Relaxed structures: AgBS2

The outermost plane of S on both faces of a (100) film of AgBS2 was replaced by O, Se or Te. The film has 24 atoms in its cell. They relaxed, at the in-plane lattice that an earlier step gave it.

A (100) film of AgBS2, about 13 Å thick (on the ordered crystal's own axes), relaxed in PBEsol:
24
Lattice="4.5978 0 0 0 7.1318 0 0 0 24.2705" pbc="T T F"
S 1.333 6.239 6.374
S 0.732 3.194 6.886
B 1.673 4.793 7.343
Ag 2.096 1.17 7.409
B 4.005 3.062 8.17
S 3.023 4.585 8.628
Ag 0.157 6.429 8.562
S 3.765 1.559 9.118
S 1.39 6.645 10.831
Ag 2.468 1.729 11.311
S 0.768 3.604 11.256
B 1.702 5.155 11.77
B 4.001 3.405 12.5
S 3.067 4.956 13.015
Ag 0.169 6.831 12.959
S 3.689 1.915 13.44
S 1.466 7.002 15.152
S 0.724 3.975 15.642
Ag 2.456 2.131 15.709
B 1.706 5.498 16.1
Ag 4.395 0.258 16.862
B 3.971 3.767 16.928
S 3.031 5.366 17.385
S 3.632 2.322 17.896

A (100) film of AgBS2, about 13 Å thick (on the ordered crystal's own axes), with O for the outermost S, relaxed in PBEsol:
24
Lattice="4.5978 0 0 0 7.1318 0 0 0 24.5182" pbc="T T F"
S 0.756 3.213 6.925
O 1.318 6.032 7.019
B 1.678 4.862 7.419
Ag 1.819 1.03 7.566
B 4.043 3.114 8.202
S 3.054 4.588 8.699
S 3.662 1.595 9.079
Ag 4.578 6.452 9.062
S 1.537 6.676 10.995
Ag 2.604 1.791 11.401
S 0.862 3.631 11.353
B 1.802 5.162 11.922
B 4.101 3.398 12.596
Ag 0.305 6.769 13.118
S 3.16 4.93 13.165
S 3.836 1.884 13.523
S 1.363 6.965 15.439
Ag 2.279 2.108 15.457
S 0.755 3.972 15.819
B 1.744 5.446 16.316
Ag 4.118 0.398 16.952
B 3.976 3.698 17.099
O 3.617 2.528 17.499
S 3.055 5.347 17.593

A (100) film of AgBS2, about 13 Å thick (on the ordered crystal's own axes), with Se for the outermost S, relaxed in PBEsol:
24
Lattice="4.5978 0 0 0 7.1318 0 0 0 24.5182" pbc="T T F"
Se 1.341 6.291 6.332
S 0.709 3.193 7.013
Ag 2.15 1.233 7.537
B 1.654 4.779 7.479
B 3.982 3.043 8.302
Ag 0.184 6.417 8.643
S 3.008 4.58 8.756
S 3.791 1.547 9.274
S 1.378 6.637 10.945
Ag 2.457 1.717 11.444
S 0.763 3.597 11.385
B 1.696 5.151 11.889
B 3.995 3.409 12.63
S 3.062 4.963 13.133
Ag 0.158 6.843 13.074
S 3.677 1.923 13.573
S 1.492 7.013 15.244
S 0.71 3.98 15.762
Ag 2.483 2.143 15.875
B 1.683 5.517 16.216
Ag 4.448 0.195 16.981
B 3.952 3.781 17.04
S 3.008 5.368 17.505
Se 3.64 2.269 18.186

A (100) film of AgBS2, about 13 Å thick (on the ordered crystal's own axes), with Te for the outermost S, relaxed in PBEsol:
24
Lattice="4.5978 0 0 0 7.1318 0 0 0 24.5182" pbc="T T F"
Te 1.359 6.367 6.093
S 0.686 3.193 7.033
Ag 2.207 1.302 7.525
B 1.64 4.765 7.493
B 3.964 3.031 8.326
Ag 0.218 6.416 8.575
S 2.998 4.583 8.768
S 3.808 1.535 9.306
S 1.356 6.628 10.933
S 0.753 3.589 11.394
Ag 2.439 1.7 11.454
B 1.684 5.148 11.881
B 3.983 3.412 12.638
S 3.052 4.971 13.124
Ag 0.14 6.86 13.064
S 3.655 1.932 13.585
S 1.509 7.025 15.212
S 0.699 3.978 15.75
Ag 2.517 2.145 15.943
B 1.665 5.529 16.192
Ag 4.506 0.126 16.993
B 3.939 3.796 17.025
S 2.985 5.367 17.485
Te 3.658 2.193 18.426
